Relaxed structures: Ga5AlAs6

One point defect at a time was put into Ga5AlAs6: Ga vacancy (site 2 of 5); Al-on-As antisite (site 5 of 6); Al interstitial. The perfect cell has 36 atoms. Its lattice was held, and the atoms relaxed.

A neutral Ga vacancy (site 2 of 5) in Ga5AlAs6 (P3m1), 36-atom cell, relaxed in PBEsol (GPAW):
{"group": "P31m", "cell": {"a": 6.97, "c": 19.687}, "sites": [["Al", "1a", 0, 0, 0.3335], ["Al", "2b", "1/3", "2/3", 0.3335], ["As", "1a", 0, 0, 0.2068], ["As", "1a", 0, 0, 0.7271], ["As", "2b", "1/3", "2/3", 0.2073], ["As", "2b", "1/3", "2/3", 0.71], ["As", "3c", 0, 0.3314, 0.5451], ["As", "3c", 0, 0.3338, 0.0378], ["As", "3c", 0, 0.6663, 0.3756], ["As", "3c", 0, 0.7032, 0.868], ["Ga", "2b", "1/3", "2/3", 0.8359], ["Ga", "3c", 0, 0.3213, 0.6723], ["Ga", "3c", 0, 0.3344, 0.1638], ["Ga", "3c", 0, 0.6664, 0.5026], ["Ga", "3c", 0, 0.669, 0.9934]]}

A neutral Al-on-As antisite (site 5 of 6) in Ga5AlAs6 (P3m1), 36-atom cell, spin-polarized, relaxed in PBEsol (GPAW):
{"group": "P31m", "cell": {"a": 6.97, "c": 19.687}, "sites": [["Al", "1a", 0, 0, 0.2106], ["Al", "1a", 0, 0, 0.34], ["Al", "2b", "1/3", "2/3", 0.3331], ["As", "1a", 0, 0, 0.708], ["As", "2b", "1/3", "2/3", 0.2076], ["As", "2b", "1/3", "2/3", 0.708], ["As", "3c", 0, 0.3315, 0.5422], ["As", "3c", 0, 0.3353, 0.0403], ["As", "3c", 0, 0.6637, 0.3761], ["As", "3c", 0, 0.6671, 0.8739], ["Ga", "1a", 0, 0, 0.8327], ["Ga", "2b", "1/3", "2/3", 0.833], ["Ga", "3c", 0, 0.3332, 0.667], ["Ga", "3c", 0, 0.3333, 0.1655], ["Ga", "3c", 0, 0.6644, 0.5011], ["Ga", "3c", 0, 0.6687, 0.999]]}

A neutral Al interstitial in Ga5AlAs6 (P3m1), 36-atom cell, relaxed in PBEsol (GPAW):
37
Lattice="6.0365 -3.4852 0 -6.0365 -3.4852 0 0 0 -19.6871" pbc="T T T"
As -0.053 -6.937 -17.259
As -2.068 -3.456 -17.259
As 1.957 -3.453 -17.258
Ga -0.055 -4.614 -16.47
Ga 3.972 -4.617 -16.487
Ga 1.956 -1.131 -16.47
As -0.054 -4.612 -14.006
As 3.975 -4.619 -14.036
As 1.955 -1.133 -14.006
Ga 1.965 -5.773 -13.259
Ga 3.97 -2.301 -13.259
Ga -0.059 -2.289 -13.228
As 2.054 -5.707 -10.786
As 3.957 -2.41 -10.786
As -0.101 -2.265 -10.751
Ga 0.117 -6.831 -9.904
Ga -2.075 -3.656 -9.904
Al 1.847 -3.39 -9.876
Ga -2.009 -1.163 -9.056
As 1.917 -3.43 -7.361
As -0.041 -6.907 -7.346
As -2.088 -3.481 -7.346
Al -0.067 -4.6 -6.505
Al 1.938 -1.127 -6.505
Al 3.949 -4.603 -6.425
As -0.059 -4.612 -4.072
As 1.953 -1.128 -4.072
As 3.966 -4.613 -4.009
Ga -2.072 -5.758 -3.247
Ga 1.939 -5.782 -3.247
Ga -0.044 -2.298 -3.245
As -2.07 -5.774 -0.805
As 1.953 -5.776 -0.805
As -0.056 -2.291 -0.803
Ga -0.056 -6.936 -0.02
Ga -2.07 -3.453 -0.02
Ga 1.955 -3.452 -0.02
